Relaxed structures: C18H8N4O2

Hydrostatic pressure was applied to C18H8N4O2. The atoms and the lattice relaxed at each pressure.

C18H8N4O2 (P21/c), relaxed in rVV10 (doubtful: two programs disagree under rVV10):
{"group": "P2_1/c", "cell": {"a": 3.771, "b": 9.027, "c": 18.406, "beta": 98.64}, "sites": [["C", "4e", 0.2239, 0.6487, 0.7881], ["C", "4e", 0.2481, 0.08, 0.9422], ["C", "4e", 0.3115, 0.5023, 0.7786], ["C", "4e", 0.3454, 0.7201, 0.8558], ["C", "4e", 0.3481, 0.5115, 0.0978], ["C", "4e", 0.3709, 0.5754, 0.4307], ["C", "4e", 0.3976, 0.1534, 0.0133], ["C", "4e", 0.4312, 0.1393, 0.5865], ["C", "4e", 0.4794, 0.5781, 0.1639], ["H", "4e", 0.0569, 0.7096, 0.7447], ["H", "4e", 0.1763, 0.5721, 0.0548], ["H", "4e", 0.2111, 0.0513, 0.2265], ["H", "4e", 0.4178, 0.6942, 0.1718], ["N", "4e", 0.2486, 0.6376, 0.3663], ["N", "4e", 0.3009, 0.2067, 0.5221], ["O", "4e", 0.0255, 0.142, 0.8965]]}

C18H8N4O2 (P21/c), at 1 GPa, relaxed in r2SCAN+D3(BJ):
{"group": "P2_1/c", "cell": {"a": 3.637, "b": 8.949, "c": 18.106, "beta": 97.24}, "sites": [["C", "4e", 0.2226, 0.6493, 0.7873], ["C", "4e", 0.2493, 0.0814, 0.942], ["C", "4e", 0.3061, 0.5018, 0.778], ["C", "4e", 0.346, 0.7206, 0.8552], ["C", "4e", 0.353, 0.5134, 0.0982], ["C", "4e", 0.3728, 0.5747, 0.4303], ["C", "4e", 0.3976, 0.154, 0.0136], ["C", "4e", 0.4325, 0.1385, 0.587], ["C", "4e", 0.4879, 0.5798, 0.1643], ["H", "4e", 0.0554, 0.7109, 0.744], ["H", "4e", 0.1817, 0.5745, 0.0552], ["H", "4e", 0.2035, 0.0518, 0.2259], ["H", "4e", 0.4313, 0.6968, 0.1721], ["N", "4e", 0.2517, 0.6364, 0.3658], ["N", "4e", 0.3014, 0.2056, 0.5226], ["O", "4e", 0.0271, 0.1441, 0.8965]]}

C18H8N4O2 (P21/c), at 1 GPa, relaxed in rVV10:
{"group": "P2_1/c", "cell": {"a": 3.646, "b": 8.991, "c": 18.123, "beta": 97.22}, "sites": [["C", "4e", 0.2248, 0.6472, 0.7865], ["C", "4e", 0.2507, 0.0813, 0.9414], ["C", "4e", 0.3069, 0.0009, 0.2775], ["C", "4e", 0.3481, 0.7191, 0.8546], ["C", "4e", 0.3518, 0.5152, 0.0979], ["C", "4e", 0.3743, 0.5751, 0.4299], ["C", "4e", 0.3969, 0.1544, 0.0133], ["C", "4e", 0.4308, 0.137, 0.587], ["C", "4e", 0.4873, 0.5823, 0.1642], ["H", "4e", 0.0584, 0.7085, 0.7426], ["H", "4e", 0.1795, 0.5763, 0.0546], ["H", "4e", 0.2029, 0.0548, 0.2252], ["H", "4e", 0.4313, 0.6996, 0.1718], ["N", "4e", 0.254, 0.6372, 0.3649], ["N", "4e", 0.3003, 0.2046, 0.522], ["O", "4e", 0.0274, 0.1442, 0.8951]]}

C18H8N4O2 (P21/c), at 1 GPa, relaxed in HSE06+D3(BJ):
{"group": "P2_1/c", "cell": {"a": 3.678, "b": 8.948, "c": 18.268, "beta": 98.61}, "sites": [["C", "4e", 0.2215, 0.6513, 0.7878], ["C", "4e", 0.2524, 0.0818, 0.9416], ["C", "4e", 0.3078, 0.5051, 0.7783], ["C", "4e", 0.3455, 0.722, 0.8556], ["C", "4e", 0.3487, 0.5106, 0.0982], ["C", "4e", 0.3729, 0.5745, 0.4304], ["C", "4e", 0.3988, 0.1538, 0.0134], ["C", "4e", 0.4319, 0.1404, 0.5868], ["C", "4e", 0.4818, 0.5762, 0.1642], ["H", "4e", 0.0533, 0.7129, 0.7445], ["H", "4e", 0.1762, 0.5718, 0.0552], ["H", "4e", 0.2055, 0.0482, 0.2261], ["H", "4e", 0.4213, 0.6925, 0.1724], ["N", "4e", 0.2515, 0.6358, 0.3663], ["N", "4e", 0.3033, 0.2069, 0.5223], ["O", "4e", 0.0366, 0.145, 0.8955]]}

C18H8N4O2 (P21/c), at 2 GPa, relaxed in r2SCAN+D3(BJ):
{"group": "P2_1/c", "cell": {"a": 3.555, "b": 8.904, "c": 17.875, "beta": 96.23}, "sites": [["C", "4e", 0.2229, 0.6471, 0.786], ["C", "4e", 0.25, 0.082, 0.9415], ["C", "4e", 0.3027, 0.0019, 0.2771], ["C", "4e", 0.3483, 0.7189, 0.8542], ["C", "4e", 0.3542, 0.5169, 0.0982], ["C", "4e", 0.3752, 0.5749, 0.4297], ["C", "4e", 0.3961, 0.1549, 0.0135], ["C", "4e", 0.4311, 0.1361, 0.5874], ["C", "4e", 0.4926, 0.584, 0.1645], ["H", "4e", 0.0552, 0.7088, 0.7423], ["H", "4e", 0.1815, 0.5783, 0.055], ["H", "4e", 0.1966, 0.0561, 0.2249], ["H", "4e", 0.4398, 0.702, 0.1721], ["N", "4e", 0.2552, 0.6369, 0.3647], ["N", "4e", 0.2993, 0.2038, 0.5225], ["O", "4e", 0.0261, 0.1451, 0.8955]]}

C18H8N4O2 (P21/c), at 2 GPa, relaxed in rVV10:
{"group": "P2_1/c", "cell": {"a": 3.566, "b": 8.953, "c": 17.905, "beta": 96.21}, "sites": [["C", "4e", 0.2253, 0.6454, 0.7854], ["C", "4e", 0.2518, 0.0819, 0.9409], ["C", "4e", 0.3034, 0.004, 0.2768], ["C", "4e", 0.3505, 0.7177, 0.8537], ["C", "4e", 0.3533, 0.5183, 0.098], ["C", "4e", 0.377, 0.5751, 0.4294], ["C", "4e", 0.3956, 0.1551, 0.0133], ["C", "4e", 0.4295, 0.135, 0.5873], ["C", "4e", 0.4923, 0.5859, 0.1645], ["H", "4e", 0.0584, 0.7068, 0.7412], ["H", "4e", 0.1797, 0.5796, 0.0545], ["H", "4e", 0.196, 0.0584, 0.2244], ["H", "4e", 0.4403, 0.7042, 0.1718], ["N", "4e", 0.258, 0.6375, 0.3639], ["N", "4e", 0.2985, 0.203, 0.522], ["O", "4e", 0.0273, 0.1452, 0.8942]]}

C18H8N4O2 (P21/c), at 2 GPa, relaxed in HSE06+D3(BJ):
{"group": "P2_1/c", "cell": {"a": 3.581, "b": 8.913, "c": 18.008, "beta": 97.53}, "sites": [["C", "4e", 0.2216, 0.6493, 0.7864], ["C", "4e", 0.2525, 0.0823, 0.941], ["C", "4e", 0.3056, 0.5018, 0.7771], ["C", "4e", 0.3469, 0.7204, 0.8547], ["C", "4e", 0.3498, 0.514, 0.0983], ["C", "4e", 0.3744, 0.5747, 0.4298], ["C", "4e", 0.3981, 0.1547, 0.0133], ["C", "4e", 0.4312, 0.1381, 0.5871], ["C", "4e", 0.4852, 0.58, 0.1647], ["H", "4e", 0.0527, 0.711, 0.7427], ["H", "4e", 0.1761, 0.5754, 0.055], ["H", "4e", 0.2009, 0.0519, 0.2247], ["H", "4e", 0.4273, 0.6972, 0.1727], ["N", "4e", 0.2538, 0.6363, 0.3651], ["N", "4e", 0.3023, 0.2051, 0.5222], ["O", "4e", 0.0342, 0.1457, 0.8946]]}

C18H8N4O2 (P21/c), at 4 GPa, relaxed in r2SCAN+D3(BJ):
{"group": "P2_1/c", "cell": {"a": 3.44, "b": 8.836, "c": 17.556, "beta": 94.81}, "sites": [["C", "4e", 0.2234, 0.6442, 0.7842], ["C", "4e", 0.2501, 0.0827, 0.9408], ["C", "4e", 0.2966, 0.0067, 0.2759], ["C", "4e", 0.3522, 0.7168, 0.8528], ["C", "4e", 0.3563, 0.5219, 0.0985], ["C", "4e", 0.379, 0.5751, 0.429], ["C", "4e", 0.3933, 0.1561, 0.0136], ["C", "4e", 0.4287, 0.133, 0.588], ["C", "4e", 0.4991, 0.0898, 0.335], ["H", "4e", 0.0548, 0.7063, 0.7401], ["H", "4e", 0.1813, 0.5836, 0.0549], ["H", "4e", 0.1842, 0.0616, 0.2237], ["H", "4e", 0.4544, 0.7092, 0.1721], ["N", "4e", 0.2612, 0.6374, 0.3631], ["N", "4e", 0.2955, 0.2012, 0.5226], ["O", "4e", 0.0218, 0.1458, 0.8944]]}

C18H8N4O2 (P21/c), at 4 GPa, relaxed in rVV10:
{"group": "P2_1/c", "cell": {"a": 3.455, "b": 8.885, "c": 17.607, "beta": 94.77}, "sites": [["C", "4e", 0.2259, 0.6427, 0.7838], ["C", "4e", 0.2525, 0.0827, 0.9403], ["C", "4e", 0.2971, 0.0086, 0.2757], ["C", "4e", 0.3547, 0.7158, 0.8524], ["C", "4e", 0.3554, 0.523, 0.0982], ["C", "4e", 0.3812, 0.5752, 0.4287], ["C", "4e", 0.3928, 0.1563, 0.0133], ["C", "4e", 0.4271, 0.132, 0.5879], ["C", "4e", 0.4994, 0.0914, 0.3351], ["H", "4e", 0.058, 0.7046, 0.7392], ["H", "4e", 0.1793, 0.5848, 0.0546], ["H", "4e", 0.1833, 0.0635, 0.2234], ["H", "4e", 0.4548, 0.7111, 0.1718], ["N", "4e", 0.2644, 0.6379, 0.3624], ["N", "4e", 0.2948, 0.2005, 0.5221], ["O", "4e", 0.024, 0.146, 0.8933]]}

C18H8N4O2 (P21/c), at 4 GPa, relaxed in HSE06+D3(BJ):
{"group": "P2_1/c", "cell": {"a": 3.45, "b": 8.842, "c": 17.647, "beta": 95.77}, "sites": [["C", "4e", 0.2223, 0.6459, 0.7846], ["C", "4e", 0.253, 0.0831, 0.9403], ["C", "4e", 0.2991, 0.0038, 0.276], ["C", "4e", 0.351, 0.7179, 0.8532], ["C", "4e", 0.3522, 0.5195, 0.0985], ["C", "4e", 0.3785, 0.575, 0.429], ["C", "4e", 0.3954, 0.156, 0.0133], ["C", "4e", 0.4288, 0.1345, 0.5878], ["C", "4e", 0.4942, 0.5866, 0.1651], ["H", "4e", 0.0526, 0.708, 0.7404], ["H", "4e", 0.1764, 0.5814, 0.0549], ["H", "4e", 0.188, 0.0583, 0.2235], ["H", "4e", 0.443, 0.7054, 0.1727], ["N", "4e", 0.2599, 0.6371, 0.3636], ["N", "4e", 0.2987, 0.2022, 0.5223], ["O", "4e", 0.031, 0.1467, 0.8935]]}
